Crystal record: Cr3WSi8 (C222)

This crystal was derived from CrSi2 (Fddd) by replacing 25% of the Cr by W in an ordered pattern.

How was it computed?
We optimised the atoms and lattice with plane-wave r2SCAN in our DFT code, keeping the symmetry. For comparison we relaxed it with PBEsol (our DFT code), the machine-learned potential SevenNet-l3i5 and the hybrid HSE06 (our DFT code).

Computing times, on virtual CPUs of a shared AMD EPYC server
Method | k-points | One run
r2SCAN (our DFT code) | 7×5×5 | 60 s on 1 CPU
PBEsol (our DFT code) | 7×5×5 | 31 s on 1 CPU
LAK (VASP) | 7×5×5 | not given
HSE06 (our DFT code) | 7×5×5 | 59 s on 4 CPUs
SevenNet-l3i5 | n/a | under 1 s on 1 CPU
One run is the wall time to compute the 12-atom cell from scratch, at fixed geometry with those k-points, plus any analysis of its bands, orbitals and charges, which differs between methods.

The properties listed below are for a state with no moment on Cr. The density of states is a broadened average over interpolated bands, and can be 20% or more from the value at the Fermi level itself.

What does the calculation predict?
Property | r2SCAN | PBEsol | SevenNet-l3i5 | HSE06
Formation energy (eV/atom) | −0.181 | −0.390 | −0.329 | −0.044
Volume per atom (Å³) | 12.07 | 12.07 | 12.47 | 11.95
Bulk modulus (GPa) | n/a | 215 | 166 | 229
Density of states within 0.4 eV of E_F (states/eV per atom) | 0.25 | 0.29 | n/a | n/a
Shear modulus (GPa) | n/a | 139 | 75 | 152
Debye temperature from elasticity (K) | n/a | 667 | 496 | 695

It has no band gap in r2SCAN, and the states at the Fermi level are mainly Cr d.

What is known of its stability?
At 0 K, r2SCAN finds no imaginary vibration at the zone centre.

Where are the atoms?
Orthorhombic, C222 (No. 21), with a = 7.704 Å, b = 8.524 Å, c = 4.411 Å
Si 4e (0.173, 0, 0), 4f (0.337, 0, 1/2), 8l (0.086, 0.746, 0.242)
W 2d (0, 0, 1/2)
Cr 2b (0, 1/2, 0), 4k (1/4, 1/4, 0.253)